Relaxed structures: Hf2S2SeTe

One point defect at a time was put into Hf2S2SeTe: Se vacancy (site 2 of 2); Li interstitial. The perfect cell has 24 atoms. Its lattice was held, and the atoms relaxed.

Hf2S2SeTe (P1), relaxed in r2SCAN+D3(BJ):
24
Lattice="0 7.4496 0 1.6882 3.7248 -6.2399 -11.4664 -1.8624 -6.2017" pbc="T T T"
Se -8.619 3.725 -10.954
Se -8.619 7.45 -10.954
Se -5.67 5.587 -9.282
Se -5.67 9.312 -9.282
Te -9.129 1.862 -7.755
Hf -4.426 3.725 -7.804
Te -9.129 5.587 -7.755
Hf -4.426 7.45 -7.804
S -3.359 1.863 -6.429
S -3.359 5.587 -6.429
Hf 1.631 3.724 -6.231
Hf 1.631 7.449 -6.231
S -6.322 3.725 -6.089
S -6.322 7.45 -6.089
Hf -5.25 1.862 -4.703
Hf -5.25 5.587 -4.703
Te -0.722 3.725 -4.606
Te -0.722 7.45 -4.606
S -4.211 0 -3.277
S -4.211 3.725 -3.277
Hf 0.799 1.862 -3.068
Hf 0.799 5.587 -3.068
S -1.079 1.862 -1.368
S -1.079 5.587 -1.368

Hf2S2SeTe (started in P1), relaxed in rVV10 (doubtful: it relaxed to a cell whose proportions differ from the given one's by over 8%):
{"group": "Cm", "cell": {"a": 26.067, "b": 3.752, "c": 6.529, "beta": 103.49}, "sites": [["Hf", "2a", 0.2516, 0.5, 0.7571], ["Hf", "2a", 0.252, 0, 0.2609], ["Hf", "2a", 0.4976, 0.5, 0.994], ["Hf", "2a", 0.4987, 0, 0.4889], ["S", "2a", 0.1961, 0.5, 0.3727], ["S", "2a", 0.3071, 0, 0.6466], ["S", "2a", 0.3072, 0.5, 0.1413], ["S", "2a", 0.4438, 0, 0.1082], ["Se", "2a", 0.0608, 0.5, 0.8806], ["Se", "2a", 0.1873, 0, 0.8679], ["Te", "2a", 0.0745, 0, 0.3948], ["Te", "2a", 0.4235, 0.5, 0.587]]}

Hf2S2SeTe (P1), relaxed in r2SCAN+D3(BJ)-ATM:
24
Lattice="0 7.4613 0 1.692 3.7307 -6.2474 -11.5535 -1.8653 -6.2258" pbc="T T T"
Se -8.703 3.731 -10.984
Se -8.703 7.461 -10.984
Se -5.71 5.596 -9.3
Se -5.71 9.327 -9.3
Te -9.214 1.866 -7.783
Hf -4.467 3.731 -7.821
Te -9.214 5.596 -7.783
Hf -4.467 7.461 -7.821
S -3.403 1.865 -6.445
S -3.403 5.596 -6.445
Hf 1.637 3.731 -6.238
Hf 1.637 7.461 -6.238
S -6.365 3.731 -6.104
S -6.365 7.461 -6.104
Hf -5.295 1.865 -4.718
Hf -5.295 5.596 -4.718
Te -0.719 3.731 -4.612
Te -0.719 7.462 -4.612
S -4.258 0 -3.291
S -4.258 3.731 -3.291
Hf 0.801 1.864 -3.072
Hf 0.801 5.595 -3.072
S -1.073 1.865 -1.369
S -1.073 5.596 -1.369

A neutral Se vacancy (site 2 of 2) in Hf2S2SeTe (P1), 24-atom cell, relaxed in r2SCAN+D3(BJ):
23
Lattice="0 7.4496 0 1.6882 3.7248 -6.2399 -11.4664 -1.8624 -6.2017" pbc="T T T"
Se -8.613 7.45 -10.935
Se -5.666 5.582 -9.309
Se -5.666 9.317 -9.309
Hf -4.415 3.725 -7.825
Hf -4.425 7.45 -7.83
Te -9.147 1.88 -7.727
Te -9.147 5.575 -7.723
S -3.348 1.86 -6.453
S -3.348 5.59 -6.453
Hf 1.583 3.685 -6.222
Hf 1.586 7.489 -6.222
S -6.312 3.725 -6.112
S -6.314 7.45 -6.112
Hf -5.242 1.862 -4.727
Hf -5.242 5.588 -4.727
Te -0.731 3.723 -4.579
Te -0.731 7.455 -4.58
S -4.198 0 -3.3
S -4.203 3.725 -3.299
Hf 0.755 5.584 -3.061
Hf 0.816 1.857 -3.043
S -1.048 1.862 -1.297
S -1.073 5.586 -1.349

A neutral Se vacancy (site 2 of 2) in Hf2S2SeTe (P1), 24-atom cell, relaxed in rVV10 (doubtful: it relaxed to a cell whose proportions differ from the given one's by over 8%):
23
Lattice="0 7.5041 0 1.7004 3.752 -6.3034 -11.4444 -1.876 -6.2366" pbc="T T T"
Se -8.55 7.504 -11.014
Se -5.676 5.622 -9.397
Se -5.675 9.387 -9.396
Hf -4.386 3.753 -7.888
Hf -4.399 7.504 -7.895
Te -9.086 1.895 -7.768
Te -9.086 5.613 -7.765
S -3.3 1.873 -6.503
S -3.3 5.632 -6.502
Hf 1.587 3.703 -6.296
Hf 1.59 7.552 -6.297
S -6.311 3.752 -6.161
S -6.315 7.505 -6.161
Hf -5.222 1.876 -4.76
Hf -5.222 5.629 -4.76
Te -0.757 3.75 -4.63
Te -0.756 7.509 -4.63
S -4.157 0 -3.316
S -4.163 3.752 -3.314
Hf 0.826 1.871 -3.071
Hf 0.752 5.625 -3.08
S -1.103 5.627 -1.37
S -1.072 1.876 -1.306

A neutral Se vacancy (site 2 of 2) in Hf2S2SeTe (P1), 24-atom cell, relaxed in r2SCAN+D3(BJ)-ATM:
23
Lattice="0 7.4613 0 1.692 3.7307 -6.2474 -11.5535 -1.8653 -6.2258" pbc="T T T"
Se -8.698 7.462 -10.963
Se -5.706 5.591 -9.328
Se -5.705 9.331 -9.328
Te -9.232 1.885 -7.754
Hf -4.456 3.731 -7.843
Hf -4.465 7.461 -7.848
Te -9.233 5.584 -7.748
S -3.391 1.863 -6.47
S -3.391 5.598 -6.47
Hf 1.586 3.688 -6.229
Hf 1.589 7.503 -6.229
S -6.354 3.731 -6.129
S -6.356 7.461 -6.13
Hf -5.286 1.865 -4.743
Hf -5.286 5.596 -4.743
Te -0.73 3.73 -4.583
Te -0.73 7.468 -4.584
S -4.245 0 -3.315
S -4.25 3.731 -3.314
Hf 0.755 5.591 -3.064
Hf 0.818 1.857 -3.044
S -1.042 1.866 -1.294
S -1.071 5.595 -1.348

A neutral Li interstitial in Hf2S2SeTe (P1), 24-atom cell, relaxed in r2SCAN+D3(BJ):
25
Lattice="0 7.4496 0 1.6882 3.7248 -6.2399 -11.4664 -1.8624 -6.2017" pbc="T T T"
Se -8.686 3.724 -10.892
Se -8.677 7.45 -10.878
Se -5.612 5.581 -9.335
Se -5.612 9.319 -9.335
Li -7.373 3.725 -8.664
Hf -4.268 3.725 -7.846
Hf -4.369 7.45 -7.849
Te -9.201 1.836 -7.662
Te -9.203 5.613 -7.661
S -3.271 1.848 -6.473
S -3.272 5.603 -6.474
S -6.26 3.725 -6.198
Hf 1.549 3.704 -6.151
S -6.285 7.45 -6.163
Hf 1.553 7.469 -6.152
Hf -5.198 1.854 -4.787
Hf -5.198 5.596 -4.787
Te -0.786 3.729 -4.534
Te -0.782 7.444 -4.537
S -4.137 0 -3.364
S -4.19 3.725 -3.355
Hf 0.721 1.862 -3.012
Hf 0.717 5.587 -2.987
S -1.127 1.862 -1.285
S -1.16 5.586 -1.298

A neutral Li interstitial in Hf2S2SeTe (P1), 24-atom cell, relaxed in rVV10 (doubtful: it relaxed to a cell whose proportions differ from the given one's by over 8%):
25
Lattice="0 7.5041 0 1.7004 3.752 -6.3034 -11.4444 -1.876 -6.2366" pbc="T T T"
Se -8.633 3.751 -10.974
Se -8.619 7.504 -10.954
Se -5.615 5.629 -9.427
Se -5.615 9.38 -9.426
Li -7.339 3.753 -8.725
Hf -4.231 3.752 -7.913
Hf -4.338 7.505 -7.915
Te -9.15 1.845 -7.698
Te -9.152 5.659 -7.697
S -3.222 1.862 -6.525
S -3.223 5.643 -6.526
S -6.256 3.752 -6.25
Hf 1.545 3.73 -6.217
S -6.282 7.505 -6.215
Hf 1.549 7.525 -6.217
Hf -5.179 1.869 -4.823
Hf -5.179 5.636 -4.823
Te -0.818 3.758 -4.58
Te -0.812 7.498 -4.583
S -4.097 0 -3.383
S -4.15 3.753 -3.373
Hf 0.721 1.874 -3.043
Hf 0.719 5.626 -3.013
S -1.157 1.876 -1.301
S -1.191 5.627 -1.316

A neutral Li interstitial in Hf2S2SeTe (P1), 24-atom cell, relaxed in r2SCAN+D3(BJ)-ATM:
25
Lattice="0 7.4613 0 1.692 3.7307 -6.2474 -11.5535 -1.8653 -6.2258" pbc="T T T"
Se -8.771 3.73 -10.918
Se -8.763 7.462 -10.906
Se -5.652 5.589 -9.355
Se -5.652 9.335 -9.355
Li -7.435 3.731 -8.689
Hf -4.308 3.731 -7.865
Hf -4.409 7.462 -7.868
Te -9.286 1.84 -7.688
Te -9.288 5.62 -7.687
S -3.313 1.851 -6.49
S -3.314 5.611 -6.491
S -6.302 3.731 -6.216
Hf 1.555 3.71 -6.156
S -6.326 7.462 -6.181
Hf 1.558 7.482 -6.157
Hf -5.241 1.857 -4.803
Hf -5.241 5.605 -4.803
Te -0.786 3.735 -4.539
Te -0.781 7.456 -4.541
S -4.181 0 -3.379
S -4.235 3.731 -3.371
Hf 0.722 1.865 -3.014
Hf 0.717 5.596 -2.99
S -1.123 1.865 -1.283
S -1.156 5.595 -1.296
